Relaxed structures: BaYb2NiO5

Films of BaYb2NiO5 with (100) faces were cut to different thicknesses. Each has the bulk's composition, and bare surfaces. The in-plane lattice was held at the bulk's, and all atoms relaxed.

BaYb2NiO5 (Immm), spin-polarized, relaxed in PBEsol (VASP):
{"group": "Immm", "cell": {"a": 3.679, "b": 5.616, "c": 11.083}, "sites": [["Ba", "2a", 0, 0, 0], ["Ni", "2c", 0, 0, 0.5], ["O", "2d", 0, 0.5, 0], ["O", "8l", 0, 0.2389, 0.3489], ["Yb", "4j", 0, 0.5, 0.202]]}

BaYb2NiO5 (Immm), spin-polarized, relaxed in r2SCAN (our DFT code) (doubtful):
{"group": "Immm", "cell": {"a": 3.721, "b": 5.709, "c": 11.152}, "sites": [["Ba", "2a", 0, 0, 0], ["Ni", "2c", 0, 0, 0.5], ["O", "2d", 0, 0.5, 0], ["O", "8l", 0, 0.2377, 0.3531], ["Yb", "4j", 0, 0.5, 0.2046]]}

The (100) surface of BaYb2NiO5 (Immm), 3.7 Å film, spin-polarized, relaxed in PBEsol (VASP):
18
Lattice="11.0833 0 0 0 5.6162 0 0 0 14.8396" pbc="T T F"
O 5.542 0 6.133
Yb 3.235 0 6.661
Yb 7.848 0 6.661
O 1.613 1.455 6.709
O 9.47 1.455 6.709
Ni 0 2.808 6.671
O 1.613 4.161 6.709
O 9.47 4.161 6.709
Ba 5.542 2.808 6.806
Ba 0 0 8.034
O 3.928 1.353 8.13
O 7.155 1.353 8.13
O 3.928 4.264 8.13
O 7.155 4.264 8.13
Ni 5.542 0 8.168
Yb 2.306 2.808 8.179
Yb 8.777 2.808 8.179
O 0 2.808 8.707

The (100) surface of BaYb2NiO5 (Immm), 7.4 Å film, spin-polarized, relaxed in PBEsol (VASP):
36
Lattice="11.0833 0 0 0 5.6162 0 0 0 18.5187" pbc="T T F"
O 5.542 0 6.198
Ni 0 2.808 6.474
Yb 3.212 0 6.677
Yb 7.871 0 6.677
O 1.7 1.459 6.674
O 9.383 1.459 6.674
O 1.7 4.157 6.674
O 9.383 4.157 6.674
Ba 5.542 2.808 6.837
Ba 0 0 7.984
Ni 5.542 0 8.247
O 3.921 1.331 8.312
O 7.163 1.331 8.312
Yb 2.217 2.808 8.301
Yb 8.867 2.808 8.301
O 3.921 4.286 8.312
O 7.163 4.286 8.312
O 0 2.808 8.406
O 5.542 0 10.113
Yb 3.325 0 10.218
Yb 7.758 0 10.218
O 1.621 1.478 10.207
O 9.462 1.478 10.207
O 1.621 4.139 10.207
O 9.462 4.139 10.207
Ni 0 2.808 10.272
Ba 5.542 2.808 10.534
Ba 0 0 11.681
O 3.842 1.349 11.844
O 7.242 1.349 11.844
Yb 2.329 2.808 11.842
Yb 8.754 2.808 11.842
O 3.842 4.267 11.844
O 7.242 4.267 11.844
Ni 5.542 0 12.045
O 0 2.808 12.32
